Relaxed structures: Ti6CoGa2

The amount of Mn in Ti6CoGa2 was varied, by putting it in place of one Ti atom (14-fold site) in cells of 27, 18 and 9 atoms. In each cell the atoms and the lattice relaxed.

Ti6CoGa2 (P-62m), relaxed in LDA (Quantum ESPRESSO):
{"group": "P-62m", "cell": {"a": 7.165, "c": 3.016}, "sites": [["Co", "1a", 0, 0, 0], ["Ga", "2d", "1/3", "2/3", 0.5], ["Ti", "3f", 0, 0.6039, 0], ["Ti", "3g", 0, 0.2537, 0.5]]}

Mn substituting for Ti (14-fold site) in Ti6CoGa2 (P-62m), 5.56% Mn, spin-polarized, relaxed in r2SCAN (our DFT code):
{"group": "Amm2", "cell": {"a": 9.244, "b": 12.544, "c": 7.311}, "sites": [["Co", "2b", 0.5, 0, 0.9964], ["Co", "4c", 0.1658, 0, 0.002], ["Ga", "4d", 0, 0.1675, 0.5001], ["Ga", "8f", 0.3331, 0.1683, 0.4992], ["Mn", "2a", 0, 0, 0.7357], ["Ti", "2b", 0.5, 0, 0.3998], ["Ti", "4c", 0.1671, 0, 0.3964], ["Ti", "4c", 0.334, 0, 0.746], ["Ti", "4d", 0, 0.1241, 0.1298], ["Ti", "4e", 0.5, 0.1976, 0.8009], ["Ti", "8f", 0.1656, 0.1957, 0.8025], ["Ti", "8f", 0.3339, 0.1245, 0.1277]]}

Mn substituting for Ti (14-fold site) in Ti6CoGa2 (P-62m), 5.56% Mn, spin-polarized, relaxed in PBEsol (our DFT code):
{"group": "Amm2", "cell": {"a": 9.142, "b": 12.429, "c": 7.222}, "sites": [["Co", "2b", 0.5, 0, 0.999], ["Co", "4c", 0.1595, 0, 0.9972], ["Ga", "4d", 0, 0.1675, 0.5017], ["Ga", "8f", 0.3307, 0.1694, 0.4977], ["Mn", "2a", 0, 0, 0.7324], ["Ti", "2b", 0.5, 0, 0.4015], ["Ti", "4c", 0.1635, 0, 0.4032], ["Ti", "4c", 0.3345, 0, 0.7433], ["Ti", "4d", 0, 0.1261, 0.1334], ["Ti", "4e", 0.5, 0.1973, 0.7999], ["Ti", "8f", 0.1623, 0.1923, 0.803], ["Ti", "8f", 0.3329, 0.1239, 0.1267]]}

Mn substituting for Ti (14-fold site) in Ti6CoGa2 (P-62m), 5.56% Mn, spin-polarized, relaxed in r2SCAN+rVV10 (our DFT code):
{"group": "Amm2", "cell": {"a": 9.212, "b": 12.511, "c": 7.291}, "sites": [["Co", "2a", 0, 0, 0.9964], ["Co", "4c", 0.3345, 0, 0.0018], ["Ga", "4e", 0.5, 0.1675, 0.5002], ["Ga", "8f", 0.1672, 0.1684, 0.4992], ["Mn", "2b", 0.5, 0, 0.7352], ["Ti", "2a", 0, 0, 0.3999], ["Ti", "4c", 0.1661, 0, 0.7456], ["Ti", "4c", 0.333, 0, 0.3966], ["Ti", "4d", 0, 0.1975, 0.8009], ["Ti", "4e", 0.5, 0.1245, 0.1301], ["Ti", "8f", 0.1661, 0.1246, 0.1278], ["Ti", "8f", 0.3347, 0.1955, 0.8026]]}

Mn substituting for Ti (14-fold site) in Ti6CoGa2 (P-62m), 5.56% Mn, spin-polarized, relaxed in HSE06 (our DFT code) (doubtful):
{"group": "Amm2", "cell": {"a": 9.281, "b": 12.586, "c": 7.361}, "sites": [["Co", "2b", 0.5, 0, 0.9948], ["Co", "4c", 0.1676, 0, 0.0016], ["Ga", "4d", 0, 0.1681, 0.4984], ["Ga", "8f", 0.3364, 0.1678, 0.5003], ["Mn", "2a", 0, 0, 0.736], ["Ti", "2b", 0.5, 0, 0.399], ["Ti", "4c", 0.1694, 0, 0.3905], ["Ti", "4c", 0.3295, 0, 0.7446], ["Ti", "4d", 0, 0.125, 0.1275], ["Ti", "4e", 0.5, 0.197, 0.8026], ["Ti", "8f", 0.1717, 0.198, 0.8025], ["Ti", "8f", 0.3378, 0.1266, 0.1321]]}

Mn substituting for Ti (14-fold site) in Ti6CoGa2 (P-62m), 8.33% Mn, spin-polarized, relaxed in r2SCAN (our DFT code):
{"group": "Amm2", "cell": {"a": 6.172, "b": 12.483, "c": 7.321}, "sites": [["Co", "4c", 0.246, 0, 0.001], ["Ga", "4d", 0, 0.1671, 0.4999], ["Ga", "4e", 0.5, 0.17, 0.4992], ["Mn", "2a", 0, 0, 0.7349], ["Ti", "2b", 0.5, 0, 0.7447], ["Ti", "4c", 0.2535, 0, 0.397], ["Ti", "4d", 0, 0.1245, 0.1305], ["Ti", "4e", 0.5, 0.1227, 0.1284], ["Ti", "8f", 0.2458, 0.1954, 0.8021]]}

Mn substituting for Ti (14-fold site) in Ti6CoGa2 (P-62m), 8.33% Mn, spin-polarized, relaxed in PBEsol (our DFT code):
{"group": "Amm2", "cell": {"a": 6.109, "b": 12.338, "c": 7.212}, "sites": [["Co", "4c", 0.2324, 0, 0.9952], ["Ga", "4d", 0, 0.1661, 0.5013], ["Ga", "4e", 0.5, 0.1717, 0.4979], ["Mn", "2a", 0, 0, 0.7311], ["Ti", "2b", 0.5, 0, 0.7443], ["Ti", "4c", 0.2526, 0, 0.4028], ["Ti", "4d", 0, 0.1274, 0.1345], ["Ti", "4e", 0.5, 0.1197, 0.125], ["Ti", "8f", 0.2422, 0.1925, 0.8027]]}

Mn substituting for Ti (14-fold site) in Ti6CoGa2 (P-62m), 8.33% Mn, spin-polarized, relaxed in r2SCAN+rVV10 (our DFT code):
{"group": "Amm2", "cell": {"a": 6.151, "b": 12.447, "c": 7.3}, "sites": [["Co", "4c", 0.2452, 0, 0.0005], ["Ga", "4d", 0, 0.1669, 0.5], ["Ga", "4e", 0.5, 0.1701, 0.4993], ["Mn", "2a", 0, 0, 0.7345], ["Ti", "2b", 0.5, 0, 0.7446], ["Ti", "4c", 0.2539, 0, 0.397], ["Ti", "4d", 0, 0.1249, 0.1308], ["Ti", "4e", 0.5, 0.1228, 0.1284], ["Ti", "8f", 0.2454, 0.1953, 0.8022]]}

Mn substituting for Ti (14-fold site) in Ti6CoGa2 (P-62m), 8.33% Mn, spin-polarized, relaxed in HSE06 (our DFT code):
{"group": "Amm2", "cell": {"a": 6.149, "b": 12.517, "c": 7.416}, "sites": [["Co", "4c", 0.2505, 0, 0.998], ["Ga", "4d", 0, 0.1683, 0.5005], ["Ga", "4e", 0.5, 0.1689, 0.5006], ["Mn", "2a", 0, 0, 0.7345], ["Ti", "2b", 0.5, 0, 0.7426], ["Ti", "4c", 0.2525, 0, 0.3913], ["Ti", "4d", 0, 0.1232, 0.1322], ["Ti", "4e", 0.5, 0.1258, 0.1325], ["Ti", "8f", 0.2492, 0.1969, 0.8033]]}

Mn substituting for Ti (14-fold site) in Ti6CoGa2 (P-62m), 16.7% Mn, relaxed in r2SCAN (our DFT code) (doubtful: a missing or small moment may come from starting with too little spin, or none):
9
Lattice="0 0 -3.1347 -3.5058 -6.1175 0 -3.545 6.1401 0" pbc="T T T"
Ga -3.462 -1.936 -1.567
Ti -5.348 -0.036 -1.567
Mn -0.961 1.665 -1.567
Ga -3.643 2.053 -1.567
Ti -4.345 4.636 -1.567
Ti -2.312 -3.769 0
Co -0.01 0.018 0
Ti -2.63 0.141 0
Ti -1.984 3.437 0

Mn substituting for Ti (14-fold site) in Ti6CoGa2 (P-62m), 16.7% Mn, relaxed in PBEsol (our DFT code):
9
Lattice="0 0 -3.1041 -3.4795 -6.0801 0 -3.5258 6.1068 0" pbc="T T T"
Ga -3.431 -1.923 -1.552
Ti -5.299 -0.04 -1.552
Mn -0.97 1.68 -1.552
Ga -3.625 2.036 -1.552
Ti -4.321 4.596 -1.552
Ti -2.305 -3.754 0
Co -0.009 0.016 0
Ti -2.601 0.146 0
Ti -1.98 3.43 0

Mn substituting for Ti (14-fold site) in Ti6CoGa2 (P-62m), 16.7% Mn, relaxed in LDA (Quantum ESPRESSO):
9
Lattice="0 0 -3.0694 -3.4403 -6.0164 0 -3.4902 6.0452 0" pbc="T T T"
Ga -3.391 -1.898 -1.535
Ti -5.24 -0.039 -1.535
Mn -0.962 1.666 -1.535
Ga -3.591 2.017 -1.535
Ti -4.276 4.548 -1.535
Ti -2.286 -3.715 0
Co -0.007 0.012 0
Ti -2.57 0.151 0
Ti -1.958 3.392 0

Mn substituting for Ti (14-fold site) in Ti6CoGa2 (P-62m), 16.7% Mn, relaxed in r2SCAN+rVV10 (our DFT code) (doubtful: a missing or small moment may come from starting with too little spin, or none):
9
Lattice="0 0 -3.1247 -3.498 -6.1006 0 -3.5343 6.1215 0" pbc="T T T"
Ga -3.454 -1.934 -1.562
Ti -5.331 -0.038 -1.562
Mn -0.958 1.659 -1.562
Ga -3.631 2.045 -1.562
Ti -4.334 4.618 -1.562
Ti -2.3 -3.755 0
Co -0.014 0.024 0
Ti -2.63 0.135 0
Ti -1.981 3.431 0

Mn substituting for Ti (14-fold site) in Ti6CoGa2 (P-62m), 16.7% Mn, relaxed in HSE06 (our DFT code) (doubtful: a missing or small moment may come from starting with too little spin, or none):
9
Lattice="0 0 -3.1055 -3.5052 -6.1473 0 -3.5711 6.1854 0" pbc="T T T"
Ga -3.468 -1.91 -1.553
Ti -5.387 -0.03 -1.553
Mn -0.957 1.658 -1.553
Ga -3.688 2.086 -1.553
Ti -4.357 4.689 -1.553
Ti -2.36 -3.823 0
Co 0 0 0
Ti -2.586 0.17 0
Ti -1.997 3.459 0
